Crystal record: Mo4AsP3 (Pm)

This crystal was modelled from MoAs (Pnma) by replacing 75% of the As by P in an ordered pattern.

How was it computed?
The geometry is from r2SCAN (500 eV cutoff) under symmetry constraints. Values from the hybrid HSEsol and PBEsol follow a separate relaxation.

Computing times, on virtual CPUs of a shared AMD EPYC server
Method | k-points | One run
r2SCAN | 6×11×6 | 98 s on 1 CPU
PBEsol | 6×11×6 | 70 s on 1 CPU
r2SCAN (second run) | 6×11×6 | 62 s on 1 CPU
HSEsol | 5×9×5 | 91 s on 4 CPUs
One run is the wall time to compute the 8-atom cell from scratch, at fixed geometry with those k-points, plus any analysis of its bands, orbitals and charges, which differs between methods.

The formation energy's elemental references include orthorhombic P. HSEsol tends to make a metal's bands too wide and its moments too large, so a GGA is often nearer to measurement. HSEsol is HSE06's screened hybrid on PBEsol in place of PBE. The density of states is a broadened average over interpolated bands, and can be 20% or more from the value at the Fermi level itself.

Where are the atoms?
The crystal is monoclinic, Pm (No. 6), with a = 5.801 Å, b = 3.283 Å, c = 6.286 Å, β = 90.2°. Its sites are As 1a (0.687, 0, 0.068); P 1b (0.310, 1/2, 0.929), 1b (0.810, 1/2, 0.567), 1a (0.186, 0, 0.435); Mo 1a (0.511, 0, 0.684), 1b (0.480, 1/2, 0.318), 1b (0.998, 1/2, 0.192), 1a (0.018, 0, 0.807).

What does the calculation predict?
Property | r2SCAN | HSEsol | PBEsol
Formation energy (eV/atom) | −0.518 | n/a | −0.572
Volume per atom (Å³) | 14.97 | 14.35 | 14.59
Bulk modulus (GPa) | 194 | n/a | 213
Density of states within 0.4 eV of E_F (states/eV per atom) | 0.56 | 0.37 | 0.59
Shear modulus (GPa) | 111 | n/a | 116
Debye temperature from elasticity (K) | 512 | n/a | 521

It has no band gap in r2SCAN, and the states at the Fermi level are mainly Mo d. It has none in HSEsol either.

What is known of its stability?
At 0 K, PBEsol finds no imaginary vibration at the zone centre. Its r2SCAN energy of mixing from MoAs and MoP in the Pnma structure is +9 meV/atom.